Crystal record: Tl2SnTe (I-42d)

This crystal was derived from In2SnTe (I-42d) by replacing In by Tl.

We optimised the atoms and lattice with plane-wave r2SCAN in our DFT code, keeping the symmetry. For comparison we relaxed it with PBEsol (our DFT code), the machine-learned potential SevenNet-0 and GAM (VASP).

Computing times, on virtual CPUs of a shared AMD EPYC server
Method | k-points | One run
r2SCAN (our DFT code) | 7×7×7 | 2.5 min on 1 CPU
PBEsol (our DFT code) | 7×7×7 | 89 s on 1 CPU
GAM (VASP) | 7×7×7 | not given
TPSS (VASP) | 7×7×7 | not given
TPSSh (VASP) | 3×3×3 | not given
SevenNet-0 | n/a | under 1 s on 1 CPU
One run is the wall time to compute the 8-atom cell from scratch, at fixed geometry with those k-points, plus any analysis of its bands, orbitals and charges, which differs between methods. Semilocal runs correct the energies, forces and stresses of TPSSh (VASP) for a coarse k-mesh, and a single run's time leaves them out.

GAM is a nonseparable gradient functional of the Minnesota family, made for molecules, including those with transition metals.

The crystal is tetragonal (I-42d). Its primitive cell in fractional coordinates:
a, b, c = 8.398, 8.398, 8.398 Å; α, β, γ = 132.66°, 132.66°, 69.18°
Tl 0.6479 0.625 0.5229
Tl 0.375 0.8979 0.0229
Tl 0.1021 0.125 0.4771
Tl 0.875 0.3521 0.9771
Sn 0.75 0.25 0.5
Sn 0 0 0
Te 0.25 0.75 0.5
Te 0.5 0.5 0

Property | Method and value
Formation energy (eV/atom) | r2SCAN gives 0.001, PBEsol gives 0.073, SevenNet-0 gives −0.011, GAM gives 0.056
Volume per atom (Å³) | r2SCAN gives 39.28, PBEsol gives 38.33, SevenNet-0 gives 40.00, GAM gives 45.42
Bulk modulus (GPa) | PBEsol gives 29, SevenNet-0 gives 34
Shear modulus (GPa) | PBEsol gives 11, SevenNet-0 gives 4
Debye temperature from elasticity (K) | PBEsol gives 121, SevenNet-0 gives 78
Highest TO phonon at Γ (cm⁻¹) | r2SCAN gives 160, PBEsol gives 156, SevenNet-0 gives 128

It has no band gap in r2SCAN.

At 0 K, r2SCAN finds no imaginary vibration at the zone centre.